Relaxed structures: WTe2

Sheets with different numbers of (0001) layers were taken from layered WTe2, stacked as in the bulk. Each sheet stands free in vacuum, and its atoms and in-plane lattice relaxed.

WTe2 (P-6m2), relaxed in r2SCAN+rVV10 (our DFT code):
{"group": "P-6m2", "cell": {"a": 3.543, "c": 28.904}, "sites": [["Te", "2g", 0, 0, 0.4378], ["Te", "2h", "1/3", "2/3", 0.0622], ["Te", "2i", "2/3", "1/3", 0.1904], ["Te", "2i", "2/3", "1/3", 0.3148], ["W", "1a", 0, 0, 0], ["W", "1d", "1/3", "2/3", 0.5], ["W", "2g", 0, 0, 0.2526]]}

WTe2 (P-6m2), relaxed in rVV10 (our DFT code):
{"group": "P-6m2", "cell": {"a": 3.603, "c": 28.803}, "sites": [["Te", "2g", 0, 0, 0.4366], ["Te", "2h", "1/3", "2/3", 0.0634], ["Te", "2i", "2/3", "1/3", 0.1885], ["Te", "2i", "2/3", "1/3", 0.3154], ["W", "1a", 0, 0, 0], ["W", "1d", "1/3", "2/3", 0.5], ["W", "2g", 0, 0, 0.2519]]}

WTe2 (P-6m2), relaxed in vdW-DF-cx (SIESTA):
{"group": "P-6m2", "cell": {"a": 3.547, "c": 28.301}, "sites": [["Te", "2g", 0, 0, 0.4352], ["Te", "2h", "1/3", "2/3", 0.0648], ["Te", "2i", "2/3", "1/3", 0.1871], ["Te", "2i", "2/3", "1/3", 0.3167], ["W", "1a", 0, 0, 0], ["W", "1d", "1/3", "2/3", 0.5], ["W", "2g", 0, 0, 0.2519]]}

A sheet of WTe2 (P-6m2), 1 layer, relaxed in vdW-DF-cx (SIESTA):
3
Lattice="3.5428 0 0 -1.7714 3.0682 0 0 0 16.6549" pbc="T T F"
Te 0 2.045 6.491
W 0 0 8.327
Te 0 2.045 10.164

A sheet of WTe2 (P-6m2), 2 layers, relaxed in r2SCAN+rVV10 (our DFT code):
6
Lattice="3.5403 0 0 -1.7702 3.066 0 0 0 23.9123" pbc="T T F"
Te 0 2.044 6.498
W 0 0 8.296
Te 0 2.044 10.094
Te 1.77 1.022 13.818
W 0 0 15.616
Te 1.77 1.022 17.413

A sheet of WTe2 (P-6m2), 2 layers, relaxed in rVV10 (our DFT code):
6
Lattice="3.5971 0 0 -1.7986 3.1152 0 0 0 23.9123" pbc="T T F"
Te 0 2.077 6.491
W 0 0 8.321
Te 0 2.077 10.15
Te 1.799 1.038 13.761
W 0 0 15.591
Te 1.799 1.038 17.42

A sheet of WTe2 (P-6m2), 2 layers, relaxed in vdW-DF-cx (SIESTA):
6
Lattice="3.5455 0 0 -1.7728 3.0705 0 0 0 23.9123" pbc="T T F"
Te 0 2.047 6.557
W 0 0 8.393
Te 0 2.047 10.227
Te 1.773 1.024 13.684
W 0 0 15.518
Te 1.773 1.024 17.355

A sheet of WTe2 (P-6m2), 3 layers, relaxed in r2SCAN+rVV10 (our DFT code):
9
Lattice="3.541 0 0 -1.7705 3.0666 0 0 0 31.0551" pbc="T T F"
Te 0 2.044 6.493
W 0 0 8.291
Te 0 2.044 10.088
Te 1.77 1.022 13.799
W 0 0 15.596
Te 1.77 1.022 17.395
Te 0 0 20.955
W 0 2.044 22.752
Te 0 0 24.55

A sheet of WTe2 (P-6m2), 3 layers, relaxed in rVV10 (our DFT code):
9
Lattice="3.5987 0 0 -1.7993 3.1166 0 0 0 31.0551" pbc="T T F"
Te 0 2.078 6.488
W 0 0 8.317
Te 0 2.078 10.145
Te 1.799 1.039 13.756
W 0 0 15.583
Te 1.799 1.039 17.414
Te 0 0 20.91
W 0 2.078 22.738
Te 0 0 24.567

A sheet of WTe2 (P-6m2), 3 layers, relaxed in vdW-DF-cx (SIESTA):
9
Lattice="3.5458 0 0 -1.7729 3.0707 0 0 0 31.0551" pbc="T T F"
Te 0 2.047 6.613
W 0 0 8.449
Te 0 2.047 10.283
Te 1.773 1.024 13.752
W 0 0 15.585
Te 1.773 1.024 17.422
Te 0 0 20.771
W 0 2.047 22.604
Te 0 0 24.44
